InGaAlBAs2N2 (P1)

This crystal was derived from Ga2AlBP4 (I-42m; itself made from GaP by substitution) by replacing 50% of the Ga by In in an ordered pattern, then replacing P by As, then replacing 50% of the As by N in an ordered pattern.

Method
Structure relaxed by PBEsol in our DFT code. Also run on that structure: TASK (VASP). Relaxed separately: the machine-learned potential PET-MAD-S 1.6.

Computing times, on virtual CPUs of a shared AMD EPYC server
Method | k-points | One run
PBEsol (our DFT code) | 6×6×6 | 1.7 min on 1 CPU
TASK (VASP) | 6×6×6 | not given
HISS (our DFT code) | 4×4×4 | 2.1 min on 1 CPU
PET-MAD-S 1.6 | n/a | under 1 s on 1 CPU
One run is the wall time to compute the 8-atom cell from scratch, at fixed geometry with those k-points, plus any analysis of its bands, orbitals and charges, which differs between methods. Semilocal runs correct the energies, forces and stresses of HISS (our DFT code) for a coarse k-mesh, and a single run's time leaves them out.

The cell's proportions changed by 28% as it relaxed. TASK is a meta-GGA for band gaps, whose exchange depends strongly on the kinetic energy density, with LDA correlation.

Properties
Property | PBEsol | PET-MAD-S 1.6 | TASK
Band gap (eV) | 0.00 | n/a | 0.27
Formation energy (eV/atom) | −0.250 | −0.308 | n/a
Volume per atom (Å³) | 15.27 | 15.54 | n/a
Bulk modulus (GPa) | 77 | 73 | n/a
Shear modulus (GPa) | 40 | 43 | n/a
Debye temperature from elasticity (K) | 361 | 374 | n/a

It has no band gap in PBEsol. r2SCAN in our DFT code has no result, as its relaxation didn't settle in 14 steps.

Stability
At 0 K, PBEsol finds no imaginary vibration at the zone centre.

Structure
The crystal is triclinic (P1). Its primitive cell in extended XYZ format, in Å:
8
Lattice="-2.4622 3.0868 5.3246 2.0632 -2.346 4.7699 2.4348 2.3299 -4.9596" pbc="T T T"
B 1.911 -1.653 4.977
Al 2.181 2.277 0.009
As 0.978 1.933 6.158
As 0.868 4.074 -0.999
N 0.986 1.138 0.965
N 1.078 -0.978 3.982
In 0.49 2.767 2.805
Ga 1.913 0.009 2.365